Relaxed structures: Ag2TeS3

Films of Ag2TeS3 with (010) faces were cut to different thicknesses. Each has the bulk's composition, and bare surfaces. The in-plane lattice was held at the bulk's, and all atoms relaxed.

The (010) surface of Ag2TeS3 (Cc), 5.7 Å film, relaxed in HSE06:
12
Lattice="8.1503 0.0628 0 -3.0685 6.133 0 0 0 18.2322" pbc="T T F"
S -1.404 4.774 6.715
Te 7.955 0.189 6.899
S 3.138 4.735 7.123
Ag 0.781 5.724 7.485
S 0.146 1.283 8.913
Ag -0.928 3.555 8.851
S 4.221 1.315 9.32
Ag 3.148 3.586 9.381
Ag 4.856 5.755 10.747
S -0.937 4.703 11.109
Te 3.88 0.157 11.333
S 2.671 4.806 11.517

The (010) surface of Ag2TeS3 (Cc), 5.7 Å film, relaxed in PBEsol:
12
Lattice="7.4875 0.0004 0 -2.8664 6.1665 0 0 0 18.2322" pbc="T T F"
S -1.23 4.797 6.672
Te 7.253 0.112 6.866
S 2.755 4.569 7.196
Ag 0.7 5.796 7.704
S 0.168 1.364 8.843
Ag -0.901 3.581 8.784
S 3.912 1.364 9.389
Ag 2.843 3.582 9.448
Ag 4.443 5.796 10.528
S -0.989 4.569 11.036
Te 3.509 0.112 11.366
S 2.514 4.797 11.561

The (010) surface of Ag2TeS3 (Cc), 5.7 Å film, relaxed in r2SCAN:
12
Lattice="7.989 0.0509 0 -3.0167 6.1323 0 0 0 18.2322" pbc="T T F"
S -1.358 4.762 6.703
Te 7.789 0.192 6.89
S 3.036 4.694 7.124
Ag 0.756 5.691 7.571
S 0.166 1.315 8.908
Ag -0.923 3.574 8.852
S 4.161 1.341 9.324
Ag 3.072 3.6 9.38
Ag 4.751 5.717 10.661
S -0.958 4.669 11.108
Te 3.794 0.167 11.342
S 2.636 4.787 11.529

The (010) surface of Ag2TeS3 (Cc), 11.4 Å film, relaxed in HSE06:
24
Lattice="8.1503 0.0628 0 -3.0685 6.133 0 0 0 23.9104" pbc="T T F"
S 3.663 4.913 6.68
Te 0.44 0.159 7.013
S -0.932 4.651 7.288
Ag 1.359 5.752 7.296
S 4.551 1.648 8.886
Ag 3.206 3.784 8.881
S 0.341 1.184 9.119
Ag -1.448 3.061 9.275
Te 3.534 0.201 10.493
S 2.164 4.693 10.93
Ag 4.304 6.028 11.005
S -1.806 4.444 11.429
S 3.804 1.409 12.482
Ag 1.763 2.93 12.906
S -0.377 1.596 12.981
Te 6.075 3.299 13.418
Ag 1.093 6.159 14.636
S 2.882 4.282 14.792
Ag 0.665 0.686 15.03
S -1.059 4.683 15.025
S 4.677 1.616 16.622
Ag -1.182 2.654 16.614
Te 2.981 3.257 16.897
S 1.122 1.815 17.231

The (010) surface of Ag2TeS3 (Cc), 11.4 Å film, relaxed in PBEsol:
24
Lattice="7.4875 0.0004 0 -2.8664 6.1665 0 0 0 23.9104" pbc="T T F"
S 3.355 4.801 6.686
Te 0.538 0.147 7.073
S -0.77 4.547 7.465
Ag 1.329 5.777 7.491
S 4.126 1.668 8.839
Ag 2.911 3.817 8.927
S 0.324 1.261 9.165
Ag -1.423 3.139 9.44
Te 3.077 0.134 10.426
Ag 3.872 6.069 10.916
S 1.891 4.595 10.97
S -1.74 4.481 11.486
S 3.437 1.398 12.425
S -0.42 1.512 12.941
Ag 1.561 2.986 12.994
Te 5.387 3.218 13.484
Ag 3.754 0.056 14.47
S 2.635 4.345 14.745
Ag 0.601 0.733 14.984
S -1.051 4.751 15.071
S 4.407 1.464 16.446
Ag -0.982 2.693 16.419
Te 2.849 3.23 16.838
S 1.044 1.718 17.224

The (010) surface of Ag2TeS3 (Cc), 11.4 Å film, relaxed in r2SCAN:
24
Lattice="7.989 0.0509 0 -3.0167 6.1323 0 0 0 23.9104" pbc="T T F"
S 3.648 4.862 6.698
Te 0.515 0.164 7.032
S -0.839 4.606 7.368
Ag 1.42 5.684 7.396
S 4.452 1.66 8.861
Ag 3.16 3.825 8.946
S 0.339 1.224 9.136
Ag -1.467 3.088 9.35
Te 3.382 0.205 10.466
Ag 4.13 6.029 10.907
S 2.035 4.638 10.969
S -1.841 4.472 11.447
S 3.661 1.431 12.464
S -0.451 1.547 12.942
Ag 1.644 2.938 13.003
Te 5.868 3.297 13.445
Ag 4.036 0.048 14.56
S 2.825 4.316 14.774
Ag 0.674 0.733 14.964
S -1.051 4.701 15.049
S 4.664 1.565 16.543
Ag -1.066 2.592 16.514
Te 3.001 3.256 16.878
S 1.162 1.77 17.212

The (010) surface of Ag2TeS3 (Cc), 17.0 Å film, relaxed in HSE06:
36
Lattice="8.1503 0.0628 0 -3.0685 6.133 0 0 0 29.5887" pbc="T T F"
S 3.848 4.991 6.505
Te 0.63 0.199 6.994
Ag 1.521 5.738 7.131
S -0.784 4.648 7.263
S 4.621 1.681 8.685
Ag 3.348 3.833 8.676
S 0.466 1.154 9.126
Ag -1.356 2.998 9.23
Te 3.667 0.205 10.299
S 2.447 4.865 10.724
Ag 4.604 6.117 11.293
S -1.593 4.341 11.436
S 3.86 1.466 12.252
Ag 1.879 3.125 12.486
S -0.031 1.616 13.196
Te 6.261 3.153 13.402
Ag 0.854 6.097 14.29
S 2.971 4.616 14.52
S -1.104 4.584 15.069
Ag 4.929 6.128 15.299
Te 2.186 3.121 16.187
S 4.044 1.647 16.392
Ag 5.954 3.157 17.102
S -0.215 1.434 17.337
S 2.483 4.373 18.152
Ag 0.529 6.086 18.295
S -1.628 4.833 18.865
Te 7.742 0.236 19.29
Ag 2.72 3.03 20.359
S 4.541 1.186 20.463
S 0.546 1.65 20.904
Ag -0.728 3.801 20.913
S 3.291 4.679 22.325
Ag -2.554 5.707 22.458
Te 4.705 0.23 22.595
S -0.228 4.959 23.084

The (010) surface of Ag2TeS3 (Cc), 17.0 Å film, relaxed in PBEsol:
36
Lattice="7.4875 0.0004 0 -2.8664 6.1665 0 0 0 29.5887" pbc="T T F"
S 3.619 5.006 6.494
Te 0.741 0.308 7.262
Ag 1.5 5.709 7.287
S -0.655 4.617 7.653
S 4.123 1.636 8.637
Ag 3.137 3.842 8.64
S 0.319 1.192 9.42
Ag 6.018 3.036 9.511
Te 3.181 0.109 10.3
S 2.248 4.803 10.67
S -1.506 4.364 11.619
Ag 4.123 6.097 11.619
S 3.59 1.401 12.251
Ag 1.722 3.078 12.31
S 0.002 1.615 13.329
Te 5.566 3.085 13.601
S 2.752 4.598 14.337
Ag 0.73 6.159 14.255
S -0.992 4.598 15.251
Ag 4.474 6.16 15.334
Te 1.822 3.085 15.988
S 3.745 1.616 16.259
S -0.153 1.401 17.338
Ag 5.466 3.079 17.279
S 2.237 4.364 17.97
Ag 0.379 6.097 17.97
S -1.496 4.802 18.919
Te 6.925 0.11 19.289
Ag 2.275 3.036 20.078
S 4.063 1.192 20.169
Ag -0.607 3.842 20.949
S 0.379 1.636 20.952
S 3.089 4.617 21.936
Te 4.485 0.308 22.327
Ag -2.244 5.709 22.302
S -0.125 5.005 23.095

The (010) surface of Ag2TeS3 (Cc), 17.0 Å film, relaxed in r2SCAN:
36
Lattice="7.989 0.0509 0 -3.0167 6.1323 0 0 0 29.5887" pbc="T T F"
S 3.815 4.994 6.494
Te 0.69 0.229 7.07
Ag 1.538 5.642 7.214
S -0.729 4.597 7.377
S 4.512 1.679 8.641
Ag 3.318 3.849 8.677
S 0.43 1.167 9.216
Ag -1.404 3.01 9.34
Te 3.539 0.204 10.279
S 2.394 4.839 10.71
Ag 4.466 6.116 11.39
S -1.589 4.344 11.505
S 3.772 1.48 12.235
Ag 1.79 3.126 12.43
S -0.023 1.595 13.251
Te 6.091 3.138 13.488
Ag 0.836 6.102 14.231
S 2.943 4.625 14.449
S -1.052 4.6 15.139
Ag 4.83 6.128 15.358
Te 2.097 3.112 16.101
S 3.971 1.62 16.337
Ag 5.784 3.152 17.159
S -0.223 1.454 17.353
S 2.406 4.369 18.084
Ag 0.472 6.09 18.199
S -1.601 4.814 18.879
Te 7.534 0.23 19.31
Ag 2.59 3.036 20.249
S 4.424 1.193 20.373
S 0.518 1.654 20.948
Ag -0.676 3.824 20.911
S 3.266 4.622 22.212
Ag -2.456 5.617 22.374
Te 4.685 0.255 22.519
S -0.18 4.968 23.094
